Ba2VPtO6 (Fm-3m)

The starting structure is that of Ba2NiMoO6 (Fm-3m), with Mo replaced by V, and Ni replaced by Pt.

Method
VASP relaxed the atoms and the lattice in PBE+U, with PBE PAW potentials (O, V_pv, Ba_sv_GW, Pt), a 520 eV cutoff, Gaussian smearing of 0.05 eV, U = 3.25 eV on V d and 5×5×5 k-points along the computed cell's own vectors. r2SCAN was run once at that geometry, with no U, from the same starting spins. The spins are collinear and spin–orbit coupling is left out, so no moment has an orbital part. An atom's moment is the part within a sphere round it, so the atoms' moments needn't add up to the cell's. In a test, a search of spin orders like the one below ended with antiparallel spins for three in four known antiferromagnets, and with parallel ones for seven in eight ferromagnets.

Computing times, on virtual CPUs of a shared server
Method | k-points | Work | Runs | Total CPU time
PBE+U (VASP) | 5×5×5 | 1 cell of 10 atoms, relaxed | 8 | 2.4 h
r2SCAN (VASP) | 5×5×5 | 1 cell of 10 atoms, fixed geometry | 1 | 3.7 min
A total includes any relaxation, mostly from another method's geometry, and further runs for band edges, spin states, other properties or references, whose cells and meshes can differ.

In a metal, r2SCAN tends to overstate moments. The PBE+U formation energy is against the pure elements, each relaxed by the same method but with no U on V. It includes the fitted corrections of Wang et al. (2021) that the Materials Project uses: −0.687 eV for each O and −1.700 eV for each V. In a test on known compounds, such values lay typically 0.05 eV per atom from measured enthalpies, and over 0.18 in one case of ten. It doesn't show whether the crystal is stable against other compounds.

Structure
The crystal is cubic (Fm-3m). Its 10-atom cell in POSCAR format:
Ba2VPtO6
1.0
0 4.0454 4.0454
4.0454 0 4.0454
4.0454 4.0454 0
O V Ba Pt
6 1 2 1
Direct
0.2608 0.7392 0.2608
0.7392 0.7392 0.2608
0.2608 0.7392 0.7392
0.7392 0.2608 0.7392
0.2608 0.2608 0.7392
0.7392 0.2608 0.2608
0.5 0.5 0.5
0.25 0.25 0.25
0.75 0.75 0.75
0 0 0

Spin moments in μB, in the same order of atoms:
PBE+U: 0.00 0.00 0.00 0.00 0.00 0.00 0.38 0.00 0.00 0.36
r2SCAN: 0.01 0.01 0.01 0.01 0.01 0.01 0.31 0.00 0.00 0.42

Results
Net spin moment of the 10-atom cell: PBE+U gives 0.78 μB, r2SCAN gives 0.77 μB
Formation energy: PBE+U gives −2.339 eV/atom
Volume: PBE+U gives 13.24 Å³ per atom

In PBE+U the state given has parallel spins, and no gap or one of under 0.1 eV. Its spins started with sizes of 3 μB on V. The crystal was first relaxed from a start with parallel spins, and two other patterns of signs were then tried at that geometry. The first state is the one given. The nearest other had no atom with a moment of 0.1 μB or more, with a net moment of 0.00 μB for this cell, and lay 28 meV per atom of V above it. An order that wasn't tried may lie lower. The relaxation kept the symmetry of the atoms and their starting spins. Any distortions of under 0.02 Å were then averaged out.